Relaxed structures: Co2HfSi2

Hydrostatic pressure was applied to Co2HfSi2. The atoms and the lattice relaxed at each pressure.

Co2HfSi2 (I4/mmm), at 4 GPa, relaxed in PBE (GPAW):
{"group": "I4/mmm", "cell": {"a": 3.709, "c": 9.581}, "sites": [["Co", "4d", 0, 0.5, 0.25], ["Hf", "2a", 0, 0, 0], ["Si", "4e", 0, 0, 0.3794]]}

Co2HfSi2 (I4/mmm), at 8 GPa, relaxed in PBE (GPAW):
{"group": "I4/mmm", "cell": {"a": 3.686, "c": 9.528}, "sites": [["Co", "4d", 0, 0.5, 0.25], ["Hf", "2a", 0, 0, 0], ["Si", "4e", 0, 0, 0.3797]]}

Co2HfSi2 (I4/mmm), at 8 GPa, relaxed in PBEsol (VASP):
{"group": "I4/mmm", "cell": {"a": 3.642, "c": 9.425}, "sites": [["Co", "4d", 0, 0.5, 0.25], ["Hf", "2a", 0, 0, 0], ["Si", "4e", 0, 0, 0.3792]]}

Co2HfSi2 (I4/mmm), at 12 GPa, relaxed in PBE (GPAW):
{"group": "I4/mmm", "cell": {"a": 3.664, "c": 9.478}, "sites": [["Co", "4d", 0, 0.5, 0.25], ["Hf", "2a", 0, 0, 0], ["Si", "4e", 0, 0, 0.3799]]}

Co2HfSi2 (I4/mmm), at 12 GPa, relaxed in PBEsol (VASP):
{"group": "I4/mmm", "cell": {"a": 3.622, "c": 9.378}, "sites": [["Co", "4d", 0, 0.5, 0.25], ["Hf", "2a", 0, 0, 0], ["Si", "4e", 0, 0, 0.3794]]}

Co2HfSi2 (I4/mmm), at 16 GPa, relaxed in PBE (GPAW):
{"group": "I4/mmm", "cell": {"a": 3.644, "c": 9.432}, "sites": [["Co", "4d", 0, 0.5, 0.25], ["Hf", "2a", 0, 0, 0], ["Si", "4e", 0, 0, 0.3801]]}

Co2HfSi2 (I4/mmm), at 16 GPa, relaxed in PBEsol (VASP):
{"group": "I4/mmm", "cell": {"a": 3.603, "c": 9.337}, "sites": [["Co", "4d", 0, 0.5, 0.25], ["Hf", "2a", 0, 0, 0], ["Si", "4e", 0, 0, 0.3796]]}
